Relaxed structures: WCo

Biaxial strain was applied to WCo in the (001) plane. Positive strain is tensile. The atoms and the rest of the lattice relaxed, so that the only stress is the imposed one.

WCo (Pmma), relaxed in LDA+SOC (our DFT code):
{"group": "Pmma", "cell": {"a": 4.204, "b": 2.622, "c": 4.502}, "sites": [["Co", "2f", 0.25, 0.5, 0.3275], ["W", "2e", 0.25, 0, 0.8127]]}

WCo (Pmma), -0.75% biaxial strain in the (001) plane, relaxed in r2SCAN (our DFT code):
{"group": "Pmma", "cell": {"a": 4.231, "b": 2.621, "c": 4.579}, "sites": [["Co", "2f", 0.25, 0.5, 0.3287], ["W", "2e", 0.25, 0, 0.8137]]}

WCo (Pmma), -0.75% biaxial strain in the (001) plane, relaxed in PBEsol (VASP):
{"group": "Pmma", "cell": {"a": 4.21, "b": 2.62, "c": 4.563}, "sites": [["Co", "2f", 0.25, 0.5, 0.3285], ["W", "2e", 0.25, 0, 0.8138]]}

WCo (Pmma), -0.75% biaxial strain in the (001) plane, relaxed in r2SCAN+rVV10 (VASP):
{"group": "Pmma", "cell": {"a": 4.215, "b": 2.608, "c": 4.566}, "sites": [["Co", "2f", 0.25, 0.5, 0.329], ["W", "2e", 0.25, 0, 0.8144]]}

WCo (Pmma), -0.75% biaxial strain in the (001) plane, relaxed in HSE06 (our DFT code):
{"group": "Pmma", "cell": {"a": 4.223, "b": 2.597, "c": 4.573}, "sites": [["Co", "2f", 0.25, 0.5, 0.3281], ["W", "2e", 0.25, 0, 0.8114]]}

WCo (Pmma), +0.75% biaxial strain in the (001) plane, relaxed in r2SCAN (our DFT code):
{"group": "Pmma", "cell": {"a": 4.295, "b": 2.661, "c": 4.527}, "sites": [["Co", "2f", 0.25, 0.5, 0.3267], ["W", "2e", 0.25, 0, 0.8124]]}

WCo (Pmma), +0.75% biaxial strain in the (001) plane, relaxed in PBEsol (VASP):
{"group": "Pmma", "cell": {"a": 4.273, "b": 2.66, "c": 4.509}, "sites": [["Co", "2f", 0.25, 0.5, 0.3261], ["W", "2e", 0.25, 0, 0.8124]]}

WCo (Pmma), +0.75% biaxial strain in the (001) plane, relaxed in r2SCAN+rVV10 (VASP):
{"group": "Pmma", "cell": {"a": 4.279, "b": 2.647, "c": 4.512}, "sites": [["Co", "2f", 0.25, 0.5, 0.3269], ["W", "2e", 0.25, 0, 0.813]]}

WCo (Pmma), +0.75% biaxial strain in the (001) plane, relaxed in HSE06 (our DFT code):
{"group": "Pmma", "cell": {"a": 4.287, "b": 2.636, "c": 4.525}, "sites": [["Co", "2f", 0.25, 0.5, 0.3268], ["W", "2e", 0.25, 0, 0.8112]]}

WCo (Pmma), +1.5% biaxial strain in the (001) plane, relaxed in r2SCAN (our DFT code):
{"group": "Pmma", "cell": {"a": 4.327, "b": 2.681, "c": 4.502}, "sites": [["Co", "2f", 0.25, 0.5, 0.3259], ["W", "2e", 0.25, 0, 0.8119]]}

WCo (Pmma), +1.5% biaxial strain in the (001) plane, relaxed in PBEsol (VASP):
{"group": "Pmma", "cell": {"a": 4.305, "b": 2.68, "c": 4.483}, "sites": [["Co", "2f", 0.25, 0.5, 0.3252], ["W", "2e", 0.25, 0, 0.8116]]}

WCo (Pmma), +1.5% biaxial strain in the (001) plane, relaxed in LDA+SOC (our DFT code):
{"group": "Pmma", "cell": {"a": 4.267, "b": 2.661, "c": 4.449}, "sites": [["Co", "2f", 0.25, 0.5, 0.3255], ["W", "2e", 0.25, 0, 0.8113]]}

WCo (Pmma), +1.5% biaxial strain in the (001) plane, relaxed in r2SCAN+rVV10 (VASP):
{"group": "Pmma", "cell": {"a": 4.311, "b": 2.667, "c": 4.487}, "sites": [["Co", "2f", 0.25, 0.5, 0.3261], ["W", "2e", 0.25, 0, 0.8124]]}

WCo (Pmma), +1.5% biaxial strain in the (001) plane, relaxed in HSE06 (our DFT code):
{"group": "Pmma", "cell": {"a": 4.319, "b": 2.656, "c": 4.501}, "sites": [["Co", "2f", 0.25, 0.5, 0.3265], ["W", "2e", 0.25, 0, 0.8111]]}

WCo (Pmma), +1.5% biaxial strain in the (001) plane, relaxed in LDA (SIESTA):
{"group": "Pmma", "cell": {"a": 4.265, "b": 2.662, "c": 4.449}, "sites": [["Co", "2f", 0.25, 0.5, 0.3258], ["W", "2e", 0.25, 0, 0.812]]}

WCo (Pmma), +1.5% biaxial strain in the (001) plane, other dimensions held, relaxed in r2SCAN (our DFT code):
{"group": "Pmma", "cell": {"a": 4.327, "b": 2.681, "c": 4.552}, "sites": [["Co", "2f", 0.25, 0.5, 0.3265], ["W", "2e", 0.25, 0, 0.8126]]}

WCo (Pmma), +1.5% biaxial strain in the (001) plane, other dimensions held, relaxed in PBEsol (VASP):
{"group": "Pmma", "cell": {"a": 4.305, "b": 2.68, "c": 4.535}, "sites": [["Co", "2f", 0.25, 0.5, 0.3259], ["W", "2e", 0.25, 0, 0.8125]]}

WCo (Pmma), +1.5% biaxial strain in the (001) plane, other dimensions held, relaxed in r2SCAN+rVV10 (VASP):
{"group": "Pmma", "cell": {"a": 4.311, "b": 2.667, "c": 4.538}, "sites": [["Co", "2f", 0.25, 0.5, 0.3267], ["W", "2e", 0.25, 0, 0.8132]]}

WCo (Pmma), +1.5% biaxial strain in the (001) plane, other dimensions held, relaxed in HSE06 (our DFT code):
{"group": "Pmma", "cell": {"a": 4.319, "b": 2.656, "c": 4.548}, "sites": [["Co", "2f", 0.25, 0.5, 0.3268], ["W", "2e", 0.25, 0, 0.8113]]}
